Relaxed structures: In3P2As

The amount of Ru in In3P2As was varied, by putting it in place of one In atom (site 4 of 6) in cells of 36, 24 and 12 atoms. In each cell the atoms and the lattice relaxed.

In3P2As (Cm), relaxed in r2SCAN:
{"group": "Cm", "cell": {"a": 15.653, "b": 4.217, "c": 10.061, "beta": 105.71}, "sites": [["As", "2a", 0.1527, 0.5, 0.6794], ["As", "2a", 0.3204, 0, 0.0145], ["In", "2a", 0.0523, 0, 0.6072], ["In", "2a", 0.111, 0, 0.2238], ["In", "2a", 0.219, 0.5, 0.9486], ["In", "2a", 0.2801, 0.5, 0.5532], ["In", "2a", 0.3905, 0, 0.2823], ["In", "2a", 0.4465, 0, 0.8855], ["P", "2a", 0.0958, 0.5, 0.0722], ["P", "2a", 0.2646, 0, 0.4021], ["P", "2a", 0.4311, 0.5, 0.7348], ["P", "2a", 0.4861, 0.5, 0.3465]]}

Ru substituting for In (site 4 of 6) in In3P2As (Cm), 5.56% Ru, relaxed in r2SCAN:
36
Lattice="2.6889 0 -9.6373 -7.7697 -6.2991 -0.0027 -7.7697 6.2991 -0.0027" pbc="T T T"
In -0.893 -2.1 -9.087
In -8.615 0.002 -9.148
In -0.845 2.097 -9.145
In -4.541 -4.186 -8.502
In -4.541 -0.013 -8.502
In -4.549 4.199 -8.548
P -12.528 -0.016 -7.077
P -4.758 2.115 -7.074
P -4.494 -2.1 -6.915
As -8.297 -4.175 -6.555
As -8.297 -0.025 -6.555
As -0.814 -2.1 -6.418
In -6.858 -2.1 -5.853
In 0.756 -0.032 -5.846
In -7.014 2.132 -5.848
Ru -2.919 -2.1 -5.273
In -10.638 0.017 -5.34
In -2.869 2.083 -5.337
P -2.992 -0.178 -4.034
P -10.762 2.278 -4.036
P -10.795 -2.1 -3.88
P -6.632 -2.1 -3.333
P -14.379 0.008 -3.344
P -6.609 2.091 -3.342
In -5.264 -4.176 -2.774
In -5.264 -0.023 -2.774
In -5.309 4.199 -2.728
In -8.901 -2.1 -2.151
In -1.138 -0.017 -2.179
In -8.908 2.117 -2.181
P -9.052 -4.202 -0.698
P -9.052 0.003 -0.698
P -9.095 4.199 -0.676
As -12.703 -2.1 -0.15
As -4.937 0.009 -0.17
As -12.706 2.091 -0.172

Ru substituting for In (site 4 of 6) in In3P2As (Cm), 5.56% Ru, relaxed in PBEsol:
36
Lattice="2.6743 0 -9.5928 -7.7317 -6.2674 -0.0038 -7.7317 6.2674 -0.0038" pbc="T T T"
In -8.571 0.005 -9.109
In -0.839 2.084 -9.105
In -0.884 -2.089 -9.048
In -4.526 -4.16 -8.458
In -4.526 -0.018 -8.458
In -4.526 4.178 -8.509
P -12.467 -0.015 -7.046
P -4.735 2.104 -7.042
P -4.463 -2.089 -6.873
As -8.26 -4.153 -6.526
As -8.26 -0.025 -6.526
As -0.823 -2.089 -6.387
In -6.818 -2.089 -5.827
In 0.753 -0.035 -5.819
In -6.979 2.124 -5.823
In -10.591 0.019 -5.312
In -2.859 2.07 -5.308
Ru -2.904 -2.089 -5.248
P -2.977 -0.189 -4.022
P -10.708 2.278 -4.025
P -10.743 -2.089 -3.862
P -6.601 -2.089 -3.317
P -14.311 0.008 -3.331
P -6.579 2.081 -3.327
In -5.236 -4.156 -2.767
In -5.236 -0.023 -2.767
In -5.287 4.178 -2.718
In -1.136 -0.016 -2.171
In -8.868 2.105 -2.175
In -8.859 -2.089 -2.142
P -9.005 -4.182 -0.697
P -9.005 0.004 -0.697
P -9.047 4.178 -0.676
As -12.638 -2.089 -0.152
As -4.917 0.007 -0.17
As -12.648 2.082 -0.174

Ru substituting for In (site 4 of 6) in In3P2As (Cm), 8.33% Ru, relaxed in r2SCAN:
24
Lattice="-7.7557 2.1315 0.0096 -0.028 8.4215 0.0106 2.6795 4.1895 -9.5501" pbc="T T T"
In -0.889 6.296 -9.009
In -0.87 10.53 -9.046
In -4.523 8.38 -8.439
In -4.564 12.662 -8.373
P -4.775 10.496 -7.016
P -4.506 6.333 -6.803
As -0.557 10.548 -6.464
As -0.794 6.287 -6.353
In 0.848 4.25 -5.794
In 0.733 8.386 -5.804
In -2.905 10.526 -5.265
Ru -2.894 6.315 -5.197
P -3.004 4.379 -4.004
P -3.027 8.259 -3.99
P -6.647 6.346 -3.267
P -6.598 10.551 -3.3
In -5.275 4.266 -2.762
In -5.287 8.429 -2.726
In -1.154 8.401 -2.177
In -1.171 4.232 -2.128
P -1.325 2.078 -0.688
P -1.293 6.342 -0.665
As -4.907 4.225 -0.169
As -4.961 8.429 -0.134

Ru substituting for In (site 4 of 6) in In3P2As (Cm), 8.33% Ru, relaxed in PBEsol:
24
Lattice="-7.7399 2.1161 0.0063 -0.0261 8.3678 0.014 2.6701 4.1595 -9.4974" pbc="T T T"
In -0.881 6.254 -8.961
In -0.87 10.461 -8.992
In -4.524 8.315 -8.394
In -4.562 12.577 -8.326
P -4.761 10.422 -6.975
P -4.504 6.282 -6.761
As -0.564 10.483 -6.418
As -0.795 6.257 -6.312
In 0.847 4.229 -5.769
In 0.743 8.338 -5.771
Ru -2.886 6.268 -5.191
In -2.906 10.449 -5.221
P -2.999 4.371 -3.984
P -3.019 8.167 -3.967
P -6.642 6.308 -3.253
P -6.58 10.482 -3.28
In -5.265 4.244 -2.754
In -5.273 8.371 -2.715
In -1.15 8.341 -2.17
In -1.174 4.204 -2.115
P -1.319 2.058 -0.687
P -1.29 6.298 -0.656
As -4.9 4.198 -0.167
As -4.952 8.378 -0.13

Ru substituting for In (site 4 of 6) in In3P2As (Cm), 16.7% Ru, relaxed in r2SCAN:
12
Lattice="0 -4.1852 0 -7.6653 2.0926 0.0115 2.6701 0 -9.4008" pbc="T T T"
In -0.853 -2.093 -8.864
In -4.418 0 -8.239
P -4.478 -2.093 -6.706
As -0.755 -2.093 -6.242
In 0.782 0 -5.713
Ru -2.859 -2.093 -5.09
P -2.937 0 -4.148
P -6.512 -2.093 -3.218
In -5.154 0 -2.771
In -1.152 0 -2.152
P -1.285 -2.093 -0.651
As -4.849 0 -0.184

Ru substituting for In (site 4 of 6) in In3P2As (Cm), 16.7% Ru, relaxed in PBEsol:
12
Lattice="0 -4.1628 0 -7.637 2.0814 0.0083 2.6564 0 -9.3425" pbc="T T T"
In -0.849 -2.081 -8.807
In -4.412 0 -8.191
P -4.454 -2.081 -6.658
As -0.767 -2.081 -6.191
In 0.786 0 -5.684
Ru -2.855 -2.081 -5.055
P -2.924 0 -4.139
P -6.493 -2.081 -3.198
In -5.131 0 -2.766
In -1.157 0 -2.145
P -1.279 -2.081 -0.648
As -4.832 0 -0.185
